Relaxed structures: Li2TlAsI6

In Li2TlAsI6, every I atom was replaced by Cl or Br. Each began in the structure of Li2TlAsI6, and the atoms and the lattice relaxed within its symmetry.

Li2TlAsI6 (R-3), relaxed in LDA (Quantum ESPRESSO):
{"group": "R-3", "cell": {"a": 7.102, "c": 23.043}, "sites": [["As", "3b", 0, 0, 0.5], ["I", "18f", 0.002, 0.6539, 0.0957], ["Li", "6c", 0, 0, 0.1651], ["Tl", "3a", 0, 0, 0]]}

Li2TlAsCl6 (R-3), relaxed in PBEsol (our DFT code):
{"group": "R-3", "cell": {"a": 6.318, "c": 22.434}, "sites": [["As", "3b", 0, 0, 0.5], ["Cl", "18f", 0.0011, 0.3268, 0.5623], ["Li", "6c", 0, 0, 0.1698], ["Tl", "3a", 0, 0, 0]]}

Li2TlAsCl6 (R-3), relaxed in HSE06 (VASP):
{"group": "R-3", "cell": {"a": 6.394, "c": 22.996}, "sites": [["As", "3b", 0, 0, 0.5], ["Cl", "18f", 0.0012, 0.6775, 0.5607], ["Li", "6c", 0, 0, 0.1711], ["Tl", "3a", 0, 0, 0]]}

Li2TlAsBr6 (R-3), relaxed in PBEsol (our DFT code):
{"group": "R-3", "cell": {"a": 6.675, "c": 23.127}, "sites": [["As", "3b", 0, 0, 0.5], ["Br", "18f", 0.002, 0.6757, 0.4349], ["Li", "6c", 0, 0, 0.1682], ["Tl", "3a", 0, 0, 0]]}

Li2TlAsBr6 (R-3), relaxed in LDA (Quantum ESPRESSO):
{"group": "R-3", "cell": {"a": 6.546, "c": 22.504}, "sites": [["As", "3b", 0, 0, 0.5], ["Br", "18f", 0.0012, 0.3412, 0.1], ["Li", "6c", 0, 0, 0.167], ["Tl", "3a", 0, 0, 0]]}

Li2TlAsBr6 (R-3), relaxed in r2SCAN+SOC (our DFT code):
{"group": "R-3", "cell": {"a": 6.769, "c": 23.403}, "sites": [["As", "3b", 0, 0, 0.5], ["Br", "18f", 0.0023, 0.6777, 0.4352], ["Li", "6c", 0, 0, 0.1693], ["Tl", "3a", 0, 0, 0]]}
